Relaxed structures: MgAgBi

In MgAgBi, one Bi atom in 8 was replaced by S, Ge or Se. All runs used one cell of 24 atoms, in which the atoms and the lattice relaxed.

MgAgBi (P4/nmm), relaxed in PBEsol (VASP):
{"group": "P4/nmm", "origin": 2, "cell": {"a": 4.485, "c": 6.866}, "sites": [["Ag", "2a", 0.25, 0.75, 0], ["Bi", "2c", 0.25, 0.25, 0.7074], ["Mg", "2c", 0.25, 0.25, 0.2671]]}

S substituting for Bi in MgAgBi (P4/nmm), 1 in 8, relaxed in r2SCAN (VASP):
{"group": "I4mm", "cell": {"a": 8.689, "c": 14.574}, "sites": [["Ag", "8d", 0, 0.2392, 0.51], ["Ag", "8d", 0, 0.2512, 0.9976], ["Bi", "2a", 0, 0, 0.8612], ["Bi", "4b", 0, 0.5, 0.359], ["Bi", "8c", 0.25, 0.25, 0.1494], ["Mg", "2a", 0, 0, 0.1306], ["Mg", "2a", 0, 0, 0.6512], ["Mg", "4b", 0, 0.5, 0.1427], ["Mg", "8c", 0.2041, 0.2041, 0.3569], ["S", "2a", 0, 0, 0.2983]]}

S substituting for Bi in MgAgBi (P4/nmm), 1 in 8, relaxed in PBEsol (VASP):
{"group": "I4mm", "cell": {"a": 8.628, "c": 14.432}, "sites": [["Ag", "8d", 0, 0.2412, 0.5112], ["Ag", "8d", 0, 0.2524, 0.9964], ["Bi", "2a", 0, 0, 0.8597], ["Bi", "4b", 0, 0.5, 0.3562], ["Bi", "8c", 0.2488, 0.2488, 0.1502], ["Mg", "2a", 0, 0, 0.1281], ["Mg", "2a", 0, 0, 0.6491], ["Mg", "4b", 0, 0.5, 0.1391], ["Mg", "8c", 0.2059, 0.2059, 0.3608], ["S", "2a", 0, 0, 0.2983]]}

Ge substituting for Bi in MgAgBi (P4/nmm), 1 in 8, relaxed in r2SCAN (VASP):
{"group": "I4mm", "cell": {"a": 8.943, "c": 13.762}, "sites": [["Ag", "8d", 0, 0.2426, 0.4959], ["Ag", "8d", 0, 0.2434, 0.9984], ["Bi", "2a", 0, 0, 0.8516], ["Bi", "4b", 0, 0.5, 0.3536], ["Bi", "8c", 0.2491, 0.2491, 0.145], ["Ge", "2a", 0, 0, 0.3716], ["Mg", "2a", 0, 0, 0.1699], ["Mg", "2a", 0, 0, 0.6367], ["Mg", "4b", 0, 0.5, 0.1327], ["Mg", "8c", 0.2402, 0.2402, 0.3601]]}

Ge substituting for Bi in MgAgBi (P4/nmm), 1 in 8, relaxed in PBEsol (VASP):
{"group": "I4mm", "cell": {"a": 8.922, "c": 13.581}, "sites": [["Ag", "8d", 0, 0.2412, 0.0001], ["Ag", "8d", 0, 0.2419, 0.4953], ["Bi", "2a", 0, 0, 0.8509], ["Bi", "4b", 0, 0.5, 0.3535], ["Bi", "8c", 0.2494, 0.2494, 0.6454], ["Ge", "2a", 0, 0, 0.3696], ["Mg", "2a", 0, 0, 0.164], ["Mg", "2a", 0, 0, 0.6333], ["Mg", "4b", 0, 0.5, 0.1289], ["Mg", "8c", 0.2429, 0.2429, 0.3635]]}

Se substituting for Bi in MgAgBi (P4/nmm), 1 in 8, relaxed in r2SCAN (VASP):
{"group": "I4mm", "cell": {"a": 8.741, "c": 14.521}, "sites": [["Ag", "8d", 0, 0.2409, 0.5093], ["Ag", "8d", 0, 0.2508, 0.9971], ["Bi", "2a", 0, 0, 0.8585], ["Bi", "4b", 0, 0.5, 0.3585], ["Bi", "8c", 0.2492, 0.2492, 0.1483], ["Mg", "2a", 0, 0, 0.1286], ["Mg", "2a", 0, 0, 0.6465], ["Mg", "4b", 0, 0.5, 0.1421], ["Mg", "8c", 0.2176, 0.2176, 0.3603], ["Se", "2a", 0, 0, 0.3054]]}

Se substituting for Bi in MgAgBi (P4/nmm), 1 in 8, relaxed in PBEsol (VASP):
{"group": "I4mm", "cell": {"a": 8.777, "c": 14.076}, "sites": [["Ag", "8d", 0, 0.2465, 0.9978], ["Ag", "8d", 0, 0.248, 0.5055], ["Bi", "2a", 0, 0, 0.8536], ["Bi", "4b", 0, 0.5, 0.3558], ["Bi", "8c", 0.2498, 0.2498, 0.147], ["Mg", "2a", 0, 0, 0.1389], ["Mg", "2a", 0, 0, 0.6398], ["Mg", "4b", 0, 0.5, 0.1373], ["Mg", "8c", 0.2316, 0.2316, 0.3633], ["Se", "2a", 0, 0, 0.3273]]}
